Relaxed structures: HfZrS4

A uniaxial stress strained HfZrS4 along [010]. Positive strain is tensile. Indices refer to the conventional cell of the ordered crystal (C2/m). On the hexagonal axes of the simpler crystal in which Zr and Hf aren't told apart, [010] is of the type <11-20>. The atoms and the rest of the lattice relaxed, so that the only stress is the imposed one.

HfZrS4 (C2/m), relaxed in r2SCAN+D3(BJ) (VASP):
{"group": "C2/m", "cell": {"a": 12.128, "b": 3.648, "c": 6.32, "beta": 100.02}, "sites": [["Hf", "2a", 0, 0, 0], ["S", "4i", 0.1198, 0.5, 0.8766], ["S", "4i", 0.1204, 0, 0.3703], ["Zr", "2d", 0, 0.5, 0.5]]}

HfZrS4 (C2/m), relaxed in rev-vdW-DF2 (Quantum ESPRESSO):
{"group": "C2/m", "cell": {"a": 12.136, "b": 3.644, "c": 6.31, "beta": 99.98}, "sites": [["Hf", "2a", 0, 0, 0], ["S", "4i", 0.1214, 0.5, 0.8763], ["S", "4i", 0.1219, 0, 0.3714], ["Zr", "2d", 0, 0.5, 0.5]]}

HfZrS4 (C2/m), relaxed in LDA (SIESTA):
{"group": "C2/m", "cell": {"a": 11.772, "b": 3.583, "c": 6.205, "beta": 100.15}, "sites": [["Hf", "2a", 0, 0, 0], ["S", "4i", 0.1245, 0.5, 0.878], ["S", "4i", 0.1251, 0, 0.372], ["Zr", "2d", 0, 0.5, 0.5]]}

HfZrS4 (C2/m), -1.5% uniaxial strain along [010], relaxed in r2SCAN+D3(BJ) (VASP):
{"group": "C2/m", "cell": {"a": 12.161, "b": 3.594, "c": 6.337, "beta": 99.79}, "sites": [["Hf", "2a", 0, 0, 0], ["S", "4i", 0.1203, 0.5, 0.8745], ["S", "4i", 0.1209, 0, 0.3682], ["Zr", "2d", 0, 0.5, 0.5]]}

HfZrS4 (C2/m), -1.5% uniaxial strain along [010], relaxed in rev-vdW-DF2 (Quantum ESPRESSO):
{"group": "C2/m", "cell": {"a": 12.17, "b": 3.589, "c": 6.328, "beta": 99.76}, "sites": [["Hf", "2a", 0, 0, 0], ["S", "4i", 0.1219, 0.5, 0.8742], ["S", "4i", 0.1223, 0, 0.3693], ["Zr", "2d", 0, 0.5, 0.5]]}

HfZrS4 (C2/m), -1.5% uniaxial strain along [010], relaxed in LDA (SIESTA):
{"group": "C2/m", "cell": {"a": 11.813, "b": 3.529, "c": 6.223, "beta": 99.84}, "sites": [["Hf", "2a", 0, 0, 0], ["S", "4i", 0.1248, 0.5, 0.8754], ["S", "4i", 0.1254, 0, 0.3694], ["Zr", "2d", 0, 0.5, 0.5]]}

HfZrS4 (C2/m), -3% uniaxial strain along [010], relaxed in r2SCAN+D3(BJ) (VASP):
{"group": "C2/m", "cell": {"a": 12.191, "b": 3.539, "c": 6.354, "beta": 99.57}, "sites": [["Hf", "2a", 0, 0, 0], ["S", "4i", 0.1207, 0.5, 0.8725], ["S", "4i", 0.1214, 0, 0.3661], ["Zr", "2d", 0, 0.5, 0.5]]}

HfZrS4 (C2/m), -3% uniaxial strain along [010], relaxed in rev-vdW-DF2 (Quantum ESPRESSO):
{"group": "C2/m", "cell": {"a": 12.197, "b": 3.535, "c": 6.344, "beta": 99.45}, "sites": [["Hf", "2a", 0, 0, 0], ["S", "4i", 0.1223, 0.5, 0.8717], ["S", "4i", 0.1228, 0, 0.3667], ["Zr", "2d", 0, 0.5, 0.5]]}

HfZrS4 (C2/m), -3% uniaxial strain along [010], relaxed in LDA (SIESTA):
{"group": "C2/m", "cell": {"a": 11.847, "b": 3.475, "c": 6.239, "beta": 99.77}, "sites": [["Hf", "2a", 0, 0, 0], ["S", "4i", 0.1253, 0.5, 0.8738], ["S", "4i", 0.1259, 0, 0.3678], ["Zr", "2d", 0, 0.5, 0.5]]}

HfZrS4 (C2/m), -4.5% uniaxial strain along [010], relaxed in r2SCAN+D3(BJ) (VASP):
{"group": "C2/m", "cell": {"a": 12.222, "b": 3.484, "c": 6.37, "beta": 99.41}, "sites": [["Hf", "2a", 0, 0, 0], ["S", "4i", 0.1212, 0.5, 0.8706], ["S", "4i", 0.1219, 0, 0.3643], ["Zr", "2d", 0, 0.5, 0.5]]}

HfZrS4 (C2/m), -4.5% uniaxial strain along [010], relaxed in rev-vdW-DF2 (Quantum ESPRESSO):
{"group": "C2/m", "cell": {"a": 12.226, "b": 3.48, "c": 6.36, "beta": 99.21}, "sites": [["Hf", "2a", 0, 0, 0], ["S", "4i", 0.1228, 0.5, 0.8695], ["S", "4i", 0.1233, 0, 0.3644], ["Zr", "2d", 0, 0.5, 0.5]]}

HfZrS4 (C2/m), -4.5% uniaxial strain along [010], relaxed in LDA (SIESTA):
{"group": "C2/m", "cell": {"a": 11.874, "b": 3.422, "c": 6.254, "beta": 99.65}, "sites": [["Hf", "2a", 0, 0, 0], ["S", "4i", 0.1259, 0.5, 0.872], ["S", "4i", 0.1265, 0, 0.3659], ["Zr", "2d", 0, 0.5, 0.5]]}

HfZrS4 (C2/m), -4.5% uniaxial strain along [010], other dimensions held, relaxed in r2SCAN+D3(BJ) (VASP):
{"group": "C2/m", "cell": {"a": 12.127, "b": 3.484, "c": 6.32, "beta": 99.99}, "sites": [["Hf", "2a", 0, 0, 0], ["S", "4i", 0.1227, 0.5, 0.8738], ["S", "4i", 0.1234, 0, 0.3675], ["Zr", "2d", 0, 0.5, 0.5]]}

HfZrS4 (C2/m), -4.5% uniaxial strain along [010], other dimensions held, relaxed in rev-vdW-DF2 (Quantum ESPRESSO):
{"group": "C2/m", "cell": {"a": 12.134, "b": 3.48, "c": 6.31, "beta": 99.95}, "sites": [["Hf", "2a", 0, 0, 0], ["S", "4i", 0.1244, 0.5, 0.8735], ["S", "4i", 0.1249, 0, 0.3685], ["Zr", "2d", 0, 0.5, 0.5]]}

HfZrS4 (C2/m), -4.5% uniaxial strain along [010], other dimensions held, relaxed in LDA (SIESTA):
{"group": "C2/m", "cell": {"a": 11.768, "b": 3.422, "c": 6.206, "beta": 100.03}, "sites": [["Hf", "2a", 0, 0, 0], ["S", "4i", 0.1275, 0.5, 0.8744], ["S", "4i", 0.1282, 0, 0.3684], ["Zr", "2d", 0, 0.5, 0.5]]}
